Crystal record: VCr7 (Pm-3)

VCr7 was built from Cr (Pm-3n) by replacing 12.5% of the Cr by V in an ordered pattern.

Structure relaxed by r2SCAN in our DFT code. Relaxed separately: the hybrid HSE06 (our DFT code) and PBEsol (our DFT code).

Computing times, on virtual CPUs of a shared AMD EPYC server
Method | k-points | One run
r2SCAN (our DFT code) | 8×8×8 | 36 s on 1 CPU
PBEsol (our DFT code) | 8×8×8 | 22 s on 1 CPU
r2SCAN+rVV10 (our DFT code) | 8×8×8 | 17 s on 1 CPU
HISS (our DFT code) | 7×7×7 | 33 s on 4 CPUs
HSE06 (our DFT code) | 7×7×7 | 30 s on 4 CPUs
RPA@r2SCAN (VASP) | n/a | not given
One run is the wall time to compute the 8-atom cell from scratch, at fixed geometry with those k-points, plus any analysis of its bands, orbitals and charges, which differs between methods. The RPA's time for a cell covers about twenty starts of its program, on the primitive cell and several k-meshes, which count as one run.

The properties listed below are for a state with no moment on Cr. HSE06 tends to make a metal's bands too wide and its moments too large, so a GGA is often nearer to measurement. The density of states is a broadened average over interpolated bands, and can be 20% or more from the value at the Fermi level itself.

The crystal is cubic (Pm-3). Its primitive cell in POSCAR format:
VCr7
1.0
4.5397 0 0
0 4.5397 0
0 0 4.5397
V Cr
1 7
Direct
0 0 0
0.5 0.5 0.5
0.2513 0 0.5
0.7487 0 0.5
0.5 0.7487 0
0.5 0.2513 0
0 0.5 0.7487
0 0.5 0.2513

Property | r2SCAN | HSE06 | PBEsol
Formation energy (eV/atom) | 0.324 | n/a | 0.075
Volume per atom (Å³) | 11.70 | 11.46 | 11.52
Bulk modulus (GPa) | n/a | n/a | 264
Density of states within 0.4 eV of E_F (states/eV per atom) | 0.79 | 0.58 | 0.85
Shear modulus (GPa) | n/a | n/a | 108
Debye temperature from elasticity (K) | n/a | n/a | 562

It has no band gap in r2SCAN, and the states at the Fermi level are mainly Cr d. It has none in HISS or HSE06 either. The machine-learned potential SevenNet-0 disagrees on the shear modulus, giving 60 GPa.

At 0 K, r2SCAN finds no imaginary vibration at the zone centre, though the hybrid HISS in our DFT code finds it unstable against strain. In r2SCAN it is unstable against its elements. The RPA's numerical error is about 5 meV per atom in a crystal with a clear gap and 15 in one without, or at times three times that, so it doesn't resolve smaller differences. Its formation energies count from magnetic elements whose own energies can be 0.1 to 0.2 eV per atom off. In RPA@r2SCAN (VASP), at the r2SCAN geometry, this crystal's formation energy from the elements is 0.085 eV/atom, and its energy of mixing from Cr and V in the Pm-3n structure is 3.1 meV/atom.